Computed properties of Hf2RuN3 (P-3m1)

This crystal was built from Hf2TiN3 (P-3m1; itself made from HfN by substitution) by replacing Ti by Ru.

How was it computed?
We optimised the atoms and lattice with plane-wave PBE in VASP, keeping the symmetry. We then ran LAK (VASP) on the result. For comparison we relaxed it with the machine-learned potential SevenNet-l3i5.

Computing times, on virtual CPUs of a shared server
Method | k-points | One run
PBE (VASP) | 12×12×2 | 2.3 min on 2 CPUs
LAK (VASP) | 12×12×2 | 7.4 min on 2 CPUs
SevenNet-l3i5 | n/a | 1.6 s on 1 CPU
One run is the wall time to compute the 12-atom cell from scratch, at fixed geometry with those k-points, plus any analysis of its bands, orbitals and charges, which differs between methods.

The density of states is a broadened average over interpolated bands, and can be 20% or more from the value at the Fermi level itself.

What does the calculation predict?
Method | Formation energy (eV/atom) | Volume per atom (Å³) | Density of states within 0.4 eV of E_F (states/eV per atom)
PBE | −0.996 | 11.07 | 0.22
SevenNet-l3i5 | −0.958 | 11.29 | n/a
LAK | n/a | n/a | 0.15

It has no band gap in PBE, and the states at the Fermi level are mainly Hf d and Ru d.

What is known of its stability?
At 0 K, SevenNet-l3i5 finds it unstable, with imaginary vibration at the zone centre (down to 275i cm⁻¹).

Where are the atoms?
The crystal is trigonal (P-3m1). Its primitive cell in POSCAR format:
Hf2RuN3
1.0
1.6242 -2.8132 0
1.6242 2.8132 0
0 0 14.5352
N Ru Hf
6 2 4
Direct
0 0 0
0.3333 0.6667 0.8521
0.6667 0.3333 0.6787
0 0 0.5
0.3333 0.6667 0.3213
0.6667 0.3333 0.1479
0.3333 0.6667 0.0851
0.6667 0.3333 0.9149
0 0 0.773
0.3333 0.6667 0.5858
0.6667 0.3333 0.4142
0 0 0.227